Relaxed structures: MnGeN2

In MnGeN2, one Ge atom in 8 was replaced by Al or Sb. All runs used one cell of 32 atoms, in which the atoms and the lattice relaxed.

MnGeN2 (Pna21), spin-polarized, relaxed in r2SCAN:
{"group": "Pna2_1", "cell": {"a": 5.452, "b": 6.609, "c": 5.255}, "sites": [["Ge", "4a", 0.0722, 0.3748, 0.0026], ["Mn", "4a", 0.0782, 0.8748, 0.0018], ["N", "4a", 0.0627, 0.3953, 0.3569], ["N", "4a", 0.1019, 0.8542, 0.3997]]}

MnGeN2 (Pna21), spin-polarized, relaxed in PBEsol:
{"group": "Pna2_1", "cell": {"a": 5.37, "b": 6.502, "c": 5.26}, "sites": [["Ge", "4a", 0.0759, 0.8757, 0.002], ["Mn", "4a", 0.0782, 0.3709, 0.007], ["N", "4a", 0.0688, 0.8916, 0.3581], ["N", "4a", 0.094, 0.36, 0.394]]}

Al substituting for Ge in MnGeN2 (Pna21), 1 in 8, spin-polarized, relaxed in r2SCAN:
32
Lattice="-5.4725 -0.0007 -5.1835 5.4693 0.0029 -5.1803 -0.0037 -6.6137 -5.1805" pbc="T T T"
N 0.54 -5.651 -13.457
Ge -0.401 -4.117 -12.922
N -3.104 -5.911 -11.088
N 2.396 -5.907 -11.081
N -0.358 -4.016 -11.06
Mn 0.414 -5.824 -10.378
Mn -2.349 -4.104 -10.377
Mn 3.197 -4.115 -10.366
Ge 0.396 -2.482 -10.353
N 0.339 -2.611 -8.494
N -2.374 -0.691 -8.498
N 0.55 -5.657 -8.308
N -2.19 -4.272 -8.305
N 3.283 -4.263 -8.278
Ge -3.14 -5.784 -7.756
Ge 2.332 -5.785 -7.761
Mn -3.189 -2.485 -7.809
Mn 2.301 -2.482 -7.75
Ge -0.407 -4.142 -7.743
Mn -0.423 -0.824 -7.745
N -0.344 -4.015 -5.914
N -3.293 -2.346 -5.721
N 2.2 -2.325 -5.703
N -0.571 -0.959 -5.7
N 4.938 -0.954 -5.723
Mn 0.41 -5.767 -5.18
Al 0.403 -2.481 -5.168
Ge -2.335 -0.823 -5.185
Ge 3.147 -0.832 -5.183
N 0.34 -2.617 -3.291
N -2.404 -0.7 -3.317
Mn -0.414 -0.842 -2.635

Al substituting for Ge in MnGeN2 (Pna21), 1 in 8, spin-polarized, relaxed in PBEsol:
32
Lattice="-5.4058 -0.0056 -5.1772 5.3989 0.0065 -5.17 -0.0107 -6.5084 -5.173" pbc="T T T"
N 0.498 -5.59 -13.47
Ge -0.42 -4.054 -12.897
N -3.107 -5.794 -11.057
N 2.322 -5.778 -11.047
N -0.405 -3.985 -11.023
Mn 0.391 -5.74 -10.339
Mn 3.153 -4.058 -10.323
Mn -2.349 -4.043 -10.339
Ge 0.396 -2.449 -10.341
N 0.365 -2.544 -8.471
N -2.307 -0.71 -8.471
N 0.509 -5.594 -8.326
N -2.196 -4.177 -8.327
N 3.208 -4.164 -8.299
Mn -3.149 -2.437 -7.785
Ge -3.12 -5.699 -7.746
Ge 2.283 -5.696 -7.747
Ge -0.421 -4.069 -7.735
Mn 2.27 -2.431 -7.717
Mn -0.406 -0.82 -7.714
N -0.38 -3.973 -5.894
N -3.229 -2.349 -5.752
N 4.905 -0.9 -5.75
N 2.196 -2.308 -5.728
N -0.543 -0.923 -5.731
Al 0.409 -2.445 -5.156
Ge -2.3 -0.816 -5.178
Ge 3.123 -0.807 -5.174
Mn 0.396 -5.656 -5.146
N 0.366 -2.554 -3.269
N -2.339 -0.72 -3.299
Mn -0.4 -0.837 -2.617

Sb substituting for Ge in MnGeN2 (Pna21), 1 in 8, spin-polarized, relaxed in r2SCAN:
32
Lattice="-5.4949 0.0225 -5.3522 5.4414 -0.0383 -5.2972 0.0087 -6.6735 -5.3341" pbc="T T T"
N 0.524 -5.702 -13.841
Ge -0.424 -4.207 -13.218
N -3.175 -5.944 -11.461
N 2.385 -6.014 -11.434
N -0.4 -4.058 -11.356
Mn 0.454 -5.795 -10.652
Mn -2.382 -4.171 -10.665
Mn 3.109 -4.232 -10.626
Ge 0.364 -2.526 -10.631
N 0.325 -2.679 -8.756
N -2.444 -0.691 -8.785
N 0.564 -5.747 -8.579
N -2.199 -4.312 -8.578
N 3.306 -4.339 -8.498
Ge -0.413 -4.243 -8.054
Mn -0.468 -0.855 -8.068
Ge 2.328 -5.862 -7.982
Ge -3.135 -5.825 -8.007
Mn 2.304 -2.522 -8.011
Mn -3.08 -2.502 -7.917
N -0.404 -4.243 -6.198
N -0.649 -0.717 -5.994
N 2.189 -2.372 -5.895
N -3.276 -2.339 -5.839
N 4.9 -1.026 -5.81
Mn 0.41 -5.876 -5.286
Sb 0.241 -2.492 -5.263
Ge 3.113 -0.854 -5.3
Ge -2.395 -0.752 -5.343
N -2.397 -0.663 -3.465
N 0.471 -2.639 -3.145
Mn -0.458 -0.831 -2.61

Sb substituting for Ge in MnGeN2 (Pna21), 1 in 8, spin-polarized, relaxed in PBEsol:
32
Lattice="-5.4004 0.0401 -5.3524 5.3492 -0.0738 -5.2989 0.0424 -6.5566 -5.3467" pbc="T T T"
N 0.487 -5.677 -13.878
Ge -0.415 -4.16 -13.213
N -3.117 -5.803 -11.478
N 2.351 -5.904 -11.444
N -0.427 -4.034 -11.337
Mn -2.368 -4.099 -10.656
Mn 0.514 -5.669 -10.631
Mn 3.07 -4.191 -10.626
Ge 0.392 -2.499 -10.646
N 0.385 -2.622 -8.761
N -2.37 -0.713 -8.779
N 0.528 -5.715 -8.615
N -2.183 -4.196 -8.631
N 3.237 -4.248 -8.554
Ge -0.401 -4.178 -8.074
Ge 2.294 -5.785 -8.01
Ge -3.081 -5.723 -8.025
Mn 2.299 -2.48 -7.979
Mn -0.473 -0.919 -8.029
Mn -2.984 -2.451 -7.89
N -0.423 -4.211 -6.213
N -0.577 -0.638 -6.031
N 2.198 -2.371 -5.945
N -3.16 -2.313 -5.888
N 4.878 -0.989 -5.846
Ge -2.319 -0.713 -5.357
Mn 0.451 -5.715 -5.266
Ge 3.095 -0.852 -5.308
Sb 0.25 -2.455 -5.245
N -2.332 -0.665 -3.47
N 0.551 -2.58 -3.072
Mn -0.487 -0.877 -2.6
